Hexagonal LuCoPb from first principles

LuCoPb was built from LuCuPb (P63mc) by replacing Cu by Co.

VASP relaxed the cell in r2SCAN, with PBE PAW potentials (Co, Lu, Pb_d), a 500 eV cutoff, Gaussian smearing of 0.1 eV. A copy was also relaxed with PBEsol (GPAW) and the machine-learned potential PET-OMat-S.

Computing times, on virtual CPUs of a shared Intel Xeon server
Method | k-points | One run
r2SCAN (VASP) | 10×10×5 | not given
r2SCAN (GPAW) | 10×10×5 | 4.4 min on 8 CPUs
PBEsol (GPAW) | 10×10×5 | 3.6 min on 4 CPUs
r2SCAN-L (VASP) | 10×10×5 | not given
PET-OMat-S | n/a | under 1 s on 1 CPU
PBEsol+DMFT (w2dynamics) | 12×12×8 | not given
One run is the wall time to compute the 6-atom cell from scratch, at fixed geometry with those k-points, plus any analysis of its bands, orbitals and charges, which differs between methods. DMFT's k-points and times are for primitive cells, which can have fewer atoms, and one run covers its bands and all the iterations of its loop.

A machine-learned potential finds that this structure, once disturbed, distorts and gains at least 41 meV per atom. The properties listed below are for a state with no moment on Co. The density of states is a broadened average over interpolated bands, and can be 20% or more from the value at the Fermi level itself.

data_LuCoPb
_symmetry_space_group_name_H-M 'P63/mmc'
_symmetry_Int_Tables_number 194
_cell_length_a 4.558
_cell_length_b 4.558
_cell_length_c 6.556
_cell_angle_alpha 90
_cell_angle_beta 90
_cell_angle_gamma 120
loop_
_atom_site_label
_atom_site_fract_x
_atom_site_fract_y
_atom_site_fract_z
Co1 0.6667 0.3333 0.25
Lu1 0 0 0
Pb1 0.3333 0.6667 0.25

Method | Formation energy (eV/atom) | Volume per atom (Å³) | Bulk modulus (GPa) | Density of states at E_F (states/eV per atom)
r2SCAN | −0.120 | 19.66 | n/a | 0.64
PBEsol | −0.197 | 19.08 | n/a | 0.64
PET-OMat-S | −0.139 | 20.25 | 85 | n/a

It has no band gap in r2SCAN, and the states at the Fermi level are mainly Co d. Dynamical mean-field theory (PBEsol+DMFT in w2dynamics; U = 7.3 eV and J = 0.88 eV on Co d; no 4f states) describes the paramagnet at 600 K. Such results depend on U and J. The paramagnet is a Fermi liquid. It has a mass enhancement of 1.7 and no large unscreened d moment.

At 0 K, PET-OMat-S finds it unstable, with imaginary vibration at the zone centre (down to 48i cm⁻¹).